Relaxed structures: LaAu2Zn2

One point defect at a time was put into LaAu2Zn2: La vacancy; Au vacancy. The perfect cell has 25 atoms. Its lattice was held, and the atoms relaxed.

A neutral La vacancy in LaAu2Zn2 (I4/mmm), 25-atom cell, relaxed in r2SCAN:
{"group": "I4/m", "cell": {"a": 9.286, "c": 12.096}, "sites": [["Au", "4e", 0, 0, 0.3839], ["Au", "16i", 0.0998, 0.3024, 0.1169], ["La", "8h", 0.1066, 0.3026, 0.5], ["Zn", "4d", 0, 0.5, 0.25], ["Zn", "16i", 0.1003, 0.8027, 0.2488]]}

A neutral La vacancy in LaAu2Zn2 (I4/mmm), 25-atom cell, relaxed in PBEsol:
{"group": "I4/m", "cell": {"a": 9.117, "c": 12.188}, "sites": [["Au", "4e", 0, 0, 0.3861], ["Au", "16i", 0.0985, 0.3005, 0.1142], ["La", "8h", 0.1054, 0.3019, 0.5], ["Zn", "4d", 0, 0.5, 0.25], ["Zn", "16i", 0.101, 0.8014, 0.25]]}

A neutral Au vacancy in LaAu2Zn2 (I4/mmm), 25-atom cell, relaxed in r2SCAN:
{"group": "I4", "cell": {"a": 9.286, "c": 12.096}, "sites": [["Au", "2a", 0, 0, 0.2172], ["Au", "8c", 0.0956, 0.2944, 0.7158], ["Au", "8c", 0.1097, 0.3043, 0.4797], ["La", "2a", 0, 0, 0.5887], ["La", "8c", 0.0966, 0.2985, 0.1006], ["Zn", "4b", 0, 0.5, 0.3479], ["Zn", "8c", 0.0919, 0.819, 0.8572], ["Zn", "8c", 0.0984, 0.7929, 0.3498]]}

A neutral Au vacancy in LaAu2Zn2 (I4/mmm), 25-atom cell, relaxed in PBEsol:
{"group": "I4", "cell": {"a": 9.117, "c": 12.188}, "sites": [["Au", "2a", 0, 0, 0.2141], ["Au", "8c", 0.0955, 0.2926, 0.7136], ["Au", "8c", 0.106, 0.3046, 0.483], ["La", "2a", 0, 0, 0.5875], ["La", "8c", 0.0963, 0.2978, 0.1006], ["Zn", "4b", 0, 0.5, 0.3468], ["Zn", "8c", 0.0928, 0.8166, 0.8582], ["Zn", "8c", 0.1006, 0.7939, 0.3494]]}
